Relaxed structures: Cd3Zn3S2Se4

In Cd3Zn3S2Se4, every Zn atom was replaced by Be, Mg, Hg or Pb. Each began in the structure of Cd3Zn3S2Se4, and the atoms and the lattice relaxed within its symmetry.

Cd3Zn3S2Se4 (P3m1), relaxed in HSE06 (VASP):
{"group": "P3m1", "cell": {"a": 4.112, "c": 20.382}, "sites": [["Cd", "1b", "1/3", "2/3", 0.6637], ["Cd", "1c", "2/3", "1/3", 0.1743], ["Cd", "1c", "2/3", "1/3", 0.8323], ["S", "1b", "1/3", "2/3", 0.4587], ["S", "1b", "1/3", "2/3", 0.7881], ["Se", "1b", "1/3", "2/3", 0.1218], ["Se", "1c", "2/3", "1/3", 0.3042], ["Se", "1c", "2/3", "1/3", 0.6114], ["Se", "1c", "2/3", "1/3", 0.9626], ["Zn", "1b", "1/3", "2/3", 0.0009], ["Zn", "1b", "1/3", "2/3", 0.3434], ["Zn", "1c", "2/3", "1/3", 0.4905]]}

Cd3Zn3S2Se4 (P3m1), relaxed in PBEsol (VASP):
{"group": "P3m1", "cell": {"a": 4.064, "c": 20.227}, "sites": [["Cd", "1b", "1/3", "2/3", 0.6641], ["Cd", "1c", "2/3", "1/3", 0.175], ["Cd", "1c", "2/3", "1/3", 0.8326], ["S", "1b", "1/3", "2/3", 0.4587], ["S", "1b", "1/3", "2/3", 0.7879], ["Se", "1b", "1/3", "2/3", 0.1213], ["Se", "1c", "2/3", "1/3", 0.3045], ["Se", "1c", "2/3", "1/3", 0.6106], ["Se", "1c", "2/3", "1/3", 0.9627], ["Zn", "1b", "1/3", "2/3", 0.0008], ["Zn", "1b", "1/3", "2/3", 0.3437], ["Zn", "1c", "2/3", "1/3", 0.49]]}

Cd3Zn3S2Se4 (P3m1), relaxed in N12 (VASP):
{"group": "P3m1", "cell": {"a": 4.074, "c": 20.22}, "sites": [["Cd", "1b", "1/3", "2/3", 0.6643], ["Cd", "1c", "2/3", "1/3", 0.1743], ["Cd", "1c", "2/3", "1/3", 0.8321], ["S", "1b", "1/3", "2/3", 0.4586], ["S", "1b", "1/3", "2/3", 0.7883], ["Se", "1b", "1/3", "2/3", 0.1213], ["Se", "1c", "2/3", "1/3", 0.3043], ["Se", "1c", "2/3", "1/3", 0.6114], ["Se", "1c", "2/3", "1/3", 0.9624], ["Zn", "1b", "1/3", "2/3", 0.0006], ["Zn", "1b", "1/3", "2/3", 0.3435], ["Zn", "1c", "2/3", "1/3", 0.4906]]}

Cd3Be3S2Se4 (P3m1), relaxed in HSE06 (VASP):
{"group": "P3m1", "cell": {"a": 3.888, "c": 19.822}, "sites": [["Be", "1b", "1/3", "2/3", 0.0061], ["Be", "1b", "1/3", "2/3", 0.3488], ["Be", "1c", "2/3", "1/3", 0.4839], ["Cd", "1b", "1/3", "2/3", 0.6583], ["Cd", "1c", "2/3", "1/3", 0.1811], ["Cd", "1c", "2/3", "1/3", 0.8397], ["S", "1b", "1/3", "2/3", 0.4537], ["S", "1b", "1/3", "2/3", 0.7839], ["Se", "1b", "1/3", "2/3", 0.117], ["Se", "1c", "2/3", "1/3", 0.3127], ["Se", "1c", "2/3", "1/3", 0.5945], ["Se", "1c", "2/3", "1/3", 0.972]]}

Cd3Be3S2Se4 (P3m1), relaxed in PBEsol (VASP):
{"group": "P3m1", "cell": {"a": 3.858, "c": 19.726}, "sites": [["Be", "1b", "1/3", "2/3", 0.0054], ["Be", "1b", "1/3", "2/3", 0.3484], ["Be", "1c", "2/3", "1/3", 0.4836], ["Cd", "1b", "1/3", "2/3", 0.6591], ["Cd", "1c", "2/3", "1/3", 0.1815], ["Cd", "1c", "2/3", "1/3", 0.8398], ["S", "1b", "1/3", "2/3", 0.4539], ["S", "1b", "1/3", "2/3", 0.784], ["Se", "1b", "1/3", "2/3", 0.1169], ["Se", "1c", "2/3", "1/3", 0.3127], ["Se", "1c", "2/3", "1/3", 0.5947], ["Se", "1c", "2/3", "1/3", 0.9718]]}

Cd3Mg3S2Se4 (P3m1), relaxed in HSE06 (VASP):
{"group": "P3m1", "cell": {"a": 4.223, "c": 20.521}, "sites": [["Cd", "1b", "1/3", "2/3", 0.6654], ["Cd", "1c", "2/3", "1/3", 0.172], ["Cd", "1c", "2/3", "1/3", 0.829], ["Mg", "1b", "1/3", "2/3", 0.3416], ["Mg", "1b", "1/3", "2/3", 0.9984], ["Mg", "1c", "2/3", "1/3", 0.4921], ["S", "1b", "1/3", "2/3", 0.4605], ["S", "1b", "1/3", "2/3", 0.7899], ["Se", "1b", "1/3", "2/3", 0.1242], ["Se", "1c", "2/3", "1/3", 0.3017], ["Se", "1c", "2/3", "1/3", 0.6178], ["Se", "1c", "2/3", "1/3", 0.959]]}

Cd3Mg3S2Se4 (P3m1), relaxed in PBEsol (VASP):
{"group": "P3m1", "cell": {"a": 4.201, "c": 20.393}, "sites": [["Cd", "1b", "1/3", "2/3", 0.6662], ["Cd", "1c", "2/3", "1/3", 0.1719], ["Cd", "1c", "2/3", "1/3", 0.8283], ["Mg", "1b", "1/3", "2/3", 0.3415], ["Mg", "1b", "1/3", "2/3", 0.9978], ["Mg", "1c", "2/3", "1/3", 0.4924], ["S", "1b", "1/3", "2/3", 0.4611], ["S", "1b", "1/3", "2/3", 0.7902], ["Se", "1b", "1/3", "2/3", 0.1244], ["Se", "1c", "2/3", "1/3", 0.3012], ["Se", "1c", "2/3", "1/3", 0.6189], ["Se", "1c", "2/3", "1/3", 0.958]]}

Cd3Mg3S2Se4 (P3m1), relaxed in N12 (VASP):
{"group": "P3m1", "cell": {"a": 4.189, "c": 20.345}, "sites": [["Cd", "1b", "1/3", "2/3", 0.6655], ["Cd", "1c", "2/3", "1/3", 0.1725], ["Cd", "1c", "2/3", "1/3", 0.829], ["Mg", "1b", "1/3", "2/3", 0.3416], ["Mg", "1b", "1/3", "2/3", 0.9981], ["Mg", "1c", "2/3", "1/3", 0.4915], ["S", "1b", "1/3", "2/3", 0.4602], ["S", "1b", "1/3", "2/3", 0.79], ["Se", "1b", "1/3", "2/3", 0.1242], ["Se", "1c", "2/3", "1/3", 0.3022], ["Se", "1c", "2/3", "1/3", 0.6176], ["Se", "1c", "2/3", "1/3", 0.9592]]}

Cd3Hg3S2Se4 (P3m1), relaxed in HSE06 (VASP):
{"group": "P3m1", "cell": {"a": 4.302, "c": 21.055}, "sites": [["Cd", "1b", "1/3", "2/3", 0.6694], ["Cd", "1c", "2/3", "1/3", 0.168], ["Cd", "1c", "2/3", "1/3", 0.8262], ["Hg", "1b", "1/3", "2/3", 0.3397], ["Hg", "1b", "1/3", "2/3", 0.998], ["Hg", "1c", "2/3", "1/3", 0.4986], ["S", "1b", "1/3", "2/3", 0.4619], ["S", "1b", "1/3", "2/3", 0.7908], ["Se", "1b", "1/3", "2/3", 0.1249], ["Se", "1c", "2/3", "1/3", 0.2949], ["Se", "1c", "2/3", "1/3", 0.626], ["Se", "1c", "2/3", "1/3", 0.9533]]}

Cd3Hg3S2Se4 (P3m1), relaxed in PBEsol (VASP):
{"group": "P3m1", "cell": {"a": 4.266, "c": 20.916}, "sites": [["Cd", "1b", "1/3", "2/3", 0.6699], ["Cd", "1c", "2/3", "1/3", 0.1681], ["Cd", "1c", "2/3", "1/3", 0.8255], ["Hg", "1b", "1/3", "2/3", 0.3403], ["Hg", "1b", "1/3", "2/3", 0.9979], ["Hg", "1c", "2/3", "1/3", 0.4987], ["S", "1b", "1/3", "2/3", 0.4621], ["S", "1b", "1/3", "2/3", 0.7911], ["Se", "1b", "1/3", "2/3", 0.1248], ["Se", "1c", "2/3", "1/3", 0.2945], ["Se", "1c", "2/3", "1/3", 0.6264], ["Se", "1c", "2/3", "1/3", 0.9525]]}

Cd3Hg3S2Se4 (P3m1), relaxed in N12 (VASP):
{"group": "P3m1", "cell": {"a": 4.28, "c": 21.001}, "sites": [["Cd", "1b", "1/3", "2/3", 0.6697], ["Cd", "1c", "2/3", "1/3", 0.1679], ["Cd", "1c", "2/3", "1/3", 0.8255], ["Hg", "1b", "1/3", "2/3", 0.3403], ["Hg", "1b", "1/3", "2/3", 0.9981], ["Hg", "1c", "2/3", "1/3", 0.4992], ["S", "1b", "1/3", "2/3", 0.462], ["S", "1b", "1/3", "2/3", 0.7906], ["Se", "1b", "1/3", "2/3", 0.1251], ["Se", "1c", "2/3", "1/3", 0.2942], ["Se", "1c", "2/3", "1/3", 0.6267], ["Se", "1c", "2/3", "1/3", 0.9523]]}

Cd3Pb3S2Se4 (P3m1), unstable to distortion according to a learned potential, relaxed in PBEsol (VASP):
{"group": "P3m1", "cell": {"a": 4.284, "c": 23.744}, "sites": [["Cd", "1b", "1/3", "2/3", 0.6848], ["Cd", "1c", "2/3", "1/3", 0.1632], ["Cd", "1c", "2/3", "1/3", 0.8186], ["Pb", "1b", "1/3", "2/3", 0.3365], ["Pb", "1b", "1/3", "2/3", 0.9933], ["Pb", "1c", "2/3", "1/3", 0.5162], ["S", "1b", "1/3", "2/3", 0.4625], ["S", "1b", "1/3", "2/3", 0.7933], ["Se", "1b", "1/3", "2/3", 0.1262], ["Se", "1c", "2/3", "1/3", 0.2764], ["Se", "1c", "2/3", "1/3", 0.6479], ["Se", "1c", "2/3", "1/3", 0.9328]]}

Cd3Pb3S2Se4 (P3m1), unstable to distortion according to a learned potential, relaxed in r2SCAN (VASP):
{"group": "P3m1", "cell": {"a": 4.315, "c": 24.069}, "sites": [["Cd", "1b", "1/3", "2/3", 0.6853], ["Cd", "1c", "2/3", "1/3", 0.1627], ["Cd", "1c", "2/3", "1/3", 0.8185], ["Pb", "1b", "1/3", "2/3", 0.3355], ["Pb", "1b", "1/3", "2/3", 0.9925], ["Pb", "1c", "2/3", "1/3", 0.5164], ["S", "1b", "1/3", "2/3", 0.4631], ["S", "1b", "1/3", "2/3", 0.7937], ["Se", "1b", "1/3", "2/3", 0.1264], ["Se", "1c", "2/3", "1/3", 0.2759], ["Se", "1c", "2/3", "1/3", 0.6491], ["Se", "1c", "2/3", "1/3", 0.9327]]}

Cd3Pb3S2Se4 (P3m1), unstable to distortion according to a learned potential, relaxed in N12 (VASP):
{"group": "P3m1", "cell": {"a": 4.307, "c": 23.821}, "sites": [["Cd", "1b", "1/3", "2/3", 0.6846], ["Cd", "1c", "2/3", "1/3", 0.163], ["Cd", "1c", "2/3", "1/3", 0.818], ["Pb", "1b", "1/3", "2/3", 0.3359], ["Pb", "1b", "1/3", "2/3", 0.9923], ["Pb", "1c", "2/3", "1/3", 0.5156], ["S", "1b", "1/3", "2/3", 0.4636], ["S", "1b", "1/3", "2/3", 0.7934], ["Se", "1b", "1/3", "2/3", 0.1269], ["Se", "1c", "2/3", "1/3", 0.2769], ["Se", "1c", "2/3", "1/3", 0.6486], ["Se", "1c", "2/3", "1/3", 0.9329]]}
